Relaxed structures: PtCu3Al8

Biaxial strain was applied to PtCu3Al8 in the (100) plane. Positive strain is tensile. Indices refer to the conventional cell of the ordered crystal (C222). On the tetragonal axes of the simpler crystal in which Cu and Pt aren't told apart, (100) is of the type {001}. The atoms and the rest of the lattice relaxed, so that the only stress is the imposed one.

PtCu3Al8 (C222), -1% biaxial strain in the (100) plane, relaxed in PBEsol (VASP):
{"group": "C222", "cell": {"a": 4.946, "b": 8.397, "c": 8.507}, "sites": [["Al", "4k", 0.25, 0.25, 0.5972], ["Al", "4k", 0.25, 0.25, 0.9121], ["Al", "8l", 0.2497, 0.4098, 0.2465], ["Cu", "2a", 0, 0, 0], ["Cu", "2b", 0, 0.5, 0], ["Cu", "2d", 0, 0, 0.5], ["Pt", "2c", 0, 0.5, 0.5]]}

PtCu3Al8 (C222), -2% biaxial strain in the (100) plane, relaxed in PBEsol (VASP):
{"group": "C222", "cell": {"a": 4.993, "b": 8.312, "c": 8.421}, "sites": [["Al", "4k", 0.25, 0.25, 0.5976], ["Al", "4k", 0.25, 0.25, 0.9141], ["Al", "8l", 0.2492, 0.0893, 0.2463], ["Cu", "2a", 0, 0, 0], ["Cu", "2b", 0, 0.5, 0], ["Cu", "2d", 0, 0, 0.5], ["Pt", "2c", 0, 0.5, 0.5]]}

PtCu3Al8 (C222), -3% biaxial strain in the (100) plane, relaxed in PBEsol (VASP):
{"group": "C222", "cell": {"a": 5.042, "b": 8.227, "c": 8.335}, "sites": [["Al", "4k", 0.25, 0.25, 0.5976], ["Al", "4k", 0.25, 0.25, 0.9165], ["Al", "8l", 0.2482, 0.0883, 0.2462], ["Cu", "2a", 0, 0, 0], ["Cu", "2b", 0, 0.5, 0], ["Cu", "2d", 0, 0, 0.5], ["Pt", "2c", 0, 0.5, 0.5]]}

PtCu3Al8 (C222), -3% biaxial strain in the (100) plane, other dimensions held, relaxed in PBEsol (VASP):
{"group": "C222", "cell": {"a": 4.908, "b": 8.227, "c": 8.335}, "sites": [["Al", "4k", 0.25, 0.25, 0.5989], ["Al", "4k", 0.25, 0.25, 0.9137], ["Al", "8l", 0.2488, 0.0901, 0.2458], ["Cu", "2a", 0, 0, 0], ["Cu", "2b", 0, 0.5, 0], ["Cu", "2d", 0, 0, 0.5], ["Pt", "2c", 0, 0.5, 0.5]]}
